Relaxed structures: CsCdCl3

In CsCdCl3, every Cs atom was replaced by Li or Na. Each began in the structure of CsCdCl3, and the atoms and the lattice relaxed within its symmetry.

CsCdCl3 (Pm-3m), relaxed in WC (GPAW):
{"group": "Pm-3m", "cell": {"a": 5.198}, "sites": [["Cd", "1b", 0.5, 0.5, 0.5], ["Cl", "3c", 0, 0.5, 0.5], ["Cs", "1a", 0, 0, 0]]}

CsCdCl3 (Pm-3m), relaxed in LAK (VASP):
{"group": "Pm-3m", "cell": {"a": 5.298}, "sites": [["Cd", "1b", 0.5, 0.5, 0.5], ["Cl", "3c", 0, 0.5, 0.5], ["Cs", "1a", 0, 0, 0]]}

LiCdCl3 (Pm-3m), unstable to distortion according to a learned potential, relaxed in r2SCAN (VASP):
{"group": "Pm-3m", "cell": {"a": 5.166}, "sites": [["Cd", "1b", 0.5, 0.5, 0.5], ["Cl", "3c", 0, 0.5, 0.5], ["Li", "1a", 0, 0, 0]]}

LiCdCl3 (Pm-3m), unstable to distortion according to a learned potential, relaxed in WC (GPAW):
{"group": "Pm-3m", "cell": {"a": 5.106}, "sites": [["Cd", "1b", 0.5, 0.5, 0.5], ["Cl", "3c", 0, 0.5, 0.5], ["Li", "1a", 0, 0, 0]]}

LiCdCl3 (Pm-3m), unstable to distortion according to a learned potential, relaxed in LAK (VASP):
{"group": "Pm-3m", "cell": {"a": 5.213}, "sites": [["Cd", "1b", 0.5, 0.5, 0.5], ["Cl", "3c", 0, 0.5, 0.5], ["Li", "1a", 0, 0, 0]]}

NaCdCl3 (Pm-3m), unstable to distortion according to a learned potential, relaxed in r2SCAN (VASP):
{"group": "Pm-3m", "cell": {"a": 5.175}, "sites": [["Cd", "1b", 0.5, 0.5, 0.5], ["Cl", "3c", 0, 0.5, 0.5], ["Na", "1a", 0, 0, 0]]}

NaCdCl3 (Pm-3m), unstable to distortion according to a learned potential, relaxed in WC (GPAW):
{"group": "Pm-3m", "cell": {"a": 5.122}, "sites": [["Cd", "1b", 0.5, 0.5, 0.5], ["Cl", "3c", 0, 0.5, 0.5], ["Na", "1a", 0, 0, 0]]}

NaCdCl3 (Pm-3m), unstable to distortion according to a learned potential, relaxed in LAK (VASP):
{"group": "Pm-3m", "cell": {"a": 5.22}, "sites": [["Cd", "1b", 0.5, 0.5, 0.5], ["Cl", "3c", 0, 0.5, 0.5], ["Na", "1a", 0, 0, 0]]}
